Relaxed structures: YAlO3

In YAlO3, every Y atom was replaced by La, Lu or Bi. Each began in the structure of YAlO3, and the atoms and the lattice relaxed within its symmetry.

YAlO3 (P63/mmc), unstable to distortion according to a learned potential, relaxed in revPBE (SIESTA):
{"group": "P6_3/mmc", "cell": {"a": 3.508, "c": 11.474}, "sites": [["Al", "2d", "1/3", "2/3", 0.75], ["O", "2b", 0, 0, 0.25], ["O", "4f", "1/3", "2/3", 0.5905], ["Y", "2a", 0, 0, 0]]}

LuAlO3 (P63/mmc), unstable to distortion according to a learned potential, relaxed in revPBE (SIESTA):
{"group": "P6_3/mmc", "cell": {"a": 3.436, "c": 11.599}, "sites": [["Al", "2d", "1/3", "2/3", 0.75], ["Lu", "2a", 0, 0, 0], ["O", "2b", 0, 0, 0.25], ["O", "4f", "1/3", "2/3", 0.5906]]}

BiAlO3 (P63/mmc), unstable to distortion according to a learned potential, relaxed in PBEsol (GPAW):
{"group": "P6_3/mmc", "cell": {"a": 3.5, "c": 12.091}, "sites": [["Al", "2d", "1/3", "2/3", 0.75], ["Bi", "2a", 0, 0, 0], ["O", "2b", 0, 0, 0.25], ["O", "4f", "1/3", "2/3", 0.5987]]}

BiAlO3 (P63/mmc), unstable to distortion according to a learned potential, relaxed in revPBE (SIESTA):
{"group": "P6_3/mmc", "cell": {"a": 3.596, "c": 12.159}, "sites": [["Al", "2d", "1/3", "2/3", 0.75], ["Bi", "2a", 0, 0, 0], ["O", "2b", 0, 0, 0.25], ["O", "4f", "1/3", "2/3", 0.5983]]}

BiAlO3 (P63/mmc), held on the lattice of YAlO3, relaxed in r2SCAN (VASP):
{"group": "P6_3/mmc", "cell": {"a": 3.451, "c": 11.388}, "sites": [["Al", "2d", "1/3", "2/3", 0.75], ["Bi", "2a", 0, 0, 0], ["O", "2b", 0, 0, 0.25], ["O", "4f", "1/3", "2/3", 0.5972]]}

BiAlO3 (P63/mmc), held on the lattice of YAlO3, relaxed in PBEsol (GPAW):
{"group": "P6_3/mmc", "cell": {"a": 3.443, "c": 11.374}, "sites": [["Al", "2d", "1/3", "2/3", 0.75], ["Bi", "2a", 0, 0, 0], ["O", "2b", 0, 0, 0.25], ["O", "4f", "1/3", "2/3", 0.5961]]}

BiAlO3 (P63/mmc), held on the lattice of YAlO3, relaxed in revPBE (SIESTA):
{"group": "P6_3/mmc", "cell": {"a": 3.508, "c": 11.474}, "sites": [["Al", "2d", "1/3", "2/3", 0.75], ["Bi", "2a", 0, 0, 0], ["O", "2b", 0, 0, 0.25], ["O", "4f", "1/3", "2/3", 0.5965]]}
